Relaxed structures: Cd6HgS3Te4

In Cd6HgS3Te4, every Hg atom was replaced by Be, Zn or Pb. Each began in the structure of Cd6HgS3Te4, and the atoms and the lattice relaxed within its symmetry.

Cd6BeS3Te4 (R3m), relaxed in PBEsol (VASP):
{"group": "R3m", "cell": {"a": 4.292, "c": 74.371}, "sites": [["Be", "3a", 0, 0, 0.1445], ["Cd", "3a", 0, 0, 0.2791], ["Cd", "3a", 0, 0, 0.4295], ["Cd", "3a", 0, 0, 0.5689], ["Cd", "3a", 0, 0, 0.7192], ["Cd", "3a", 0, 0, 0.8582], ["Cd", "3a", 0, 0, 0.9989], ["S", "3a", 0, 0, 0.2454], ["S", "3a", 0, 0, 0.3958], ["S", "3a", 0, 0, 0.5349], ["Te", "3a", 0, 0, 0.112], ["Te", "3a", 0, 0, 0.6815], ["Te", "3a", 0, 0, 0.8203], ["Te", "3a", 0, 0, 0.9617]]}

Cd6ZnS3Te4 (R3m), relaxed in PBEsol (VASP):
{"group": "R3m", "cell": {"a": 4.344, "c": 74.754}, "sites": [["Cd", "3a", 0, 0, 0.0013], ["Cd", "3a", 0, 0, 0.1398], ["Cd", "3a", 0, 0, 0.2818], ["Cd", "3a", 0, 0, 0.4299], ["Cd", "3a", 0, 0, 0.5722], ["Cd", "3a", 0, 0, 0.7204], ["S", "3a", 0, 0, 0.4638], ["S", "3a", 0, 0, 0.6059], ["S", "3a", 0, 0, 0.754], ["Te", "3a", 0, 0, 0.0385], ["Te", "3a", 0, 0, 0.1774], ["Te", "3a", 0, 0, 0.3194], ["Te", "3a", 0, 0, 0.8904], ["Zn", "3a", 0, 0, 0.8553]]}

Cd6PbS3Te4 (R3m), unstable to distortion according to a learned potential, relaxed in PBEsol (VASP):
{"group": "R3m", "cell": {"a": 4.373, "c": 78.918}, "sites": [["Cd", "3a", 0, 0, 0.2811], ["Cd", "3a", 0, 0, 0.4206], ["Cd", "3a", 0, 0, 0.5743], ["Cd", "3a", 0, 0, 0.7137], ["Cd", "3a", 0, 0, 0.8675], ["Cd", "3a", 0, 0, 0.9972], ["Pb", "3a", 0, 0, 0.1435], ["S", "3a", 0, 0, 0.249], ["S", "3a", 0, 0, 0.3885], ["S", "3a", 0, 0, 0.5418], ["Te", "3a", 0, 0, 0.1019], ["Te", "3a", 0, 0, 0.6778], ["Te", "3a", 0, 0, 0.8314], ["Te", "3a", 0, 0, 0.9617]]}
